Computed properties of Y4AsBi2Sb (Cmmm)

This crystal was built from Y4AsSb3 (Cmmm) by replacing 66.7% of the Sb by Bi in an ordered pattern.

The geometry is from r2SCAN (our DFT code, 500 eV cutoff) under symmetry constraints. Single-point runs followed with rev-vdW-DF2 (VASP). Values from PBEsol (our DFT code) and the machine-learned potential PET-MAD-S 1.6 follow a separate relaxation.

Computing times, on virtual CPUs of a shared AMD EPYC server
Method | k-points | One run
r2SCAN (our DFT code) | 6×6×10 | 94 s on 1 CPU
PBEsol (our DFT code) | 6×6×10 | 63 s on 1 CPU
rev-vdW-DF2 (VASP) | 6×6×10 | not given
HSE06 (our DFT code) | 5×5×8 | 62 s on 8 CPUs
PET-MAD-S 1.6 | n/a | under 1 s on 1 CPU
One run is the wall time to compute the 8-atom cell from scratch, at fixed geometry with those k-points, plus any analysis of its bands, orbitals and charges, which differs between methods.

The density of states is a broadened average over interpolated bands, and can be 20% or more from the value at the Fermi level itself.

data_Y4AsBi2Sb
_symmetry_space_group_name_H-M 'Cmmm'
_symmetry_Int_Tables_number 65
_cell_length_a 8.747
_cell_length_b 12.351
_cell_length_c 4.356
_cell_angle_alpha 90
_cell_angle_beta 90
_cell_angle_gamma 90
loop_
_atom_site_label
_atom_site_fract_x
_atom_site_fract_y
_atom_site_fract_z
As1 0 0 0.5
Y1 0.2389 0 0
Y2 0 0.2438 0.5
Sb1 0 0.5 0.5
Bi1 0.25 0.25 0

Formation energy (eV/atom): r2SCAN gives −1.343, PBEsol gives −1.141, PET-MAD-S 1.6 gives −1.340
Volume per atom (Å³): r2SCAN gives 29.41, PBEsol gives 28.23, PET-MAD-S 1.6 gives 29.30
Bulk modulus (GPa): PBEsol gives 66, PET-MAD-S 1.6 gives 59
Density of states within 0.4 eV of E_F (states/eV per atom): r2SCAN gives 0.12, PBEsol gives 0.17, rev-vdW-DF2 gives 0.17
Shear modulus (GPa): PBEsol gives 38, PET-MAD-S 1.6 gives 36
Debye temperature from elasticity (K): PBEsol gives 252, PET-MAD-S 1.6 gives 244

It has no band gap in r2SCAN, and the states at the Fermi level are mainly Y d. It has none in HSE06 either.

At 0 K, r2SCAN finds no imaginary vibration at the zone centre. Its r2SCAN energy of mixing from Y4AsSb3 and Y4AsBi3 in the Cmmm structure is +10 meV/atom.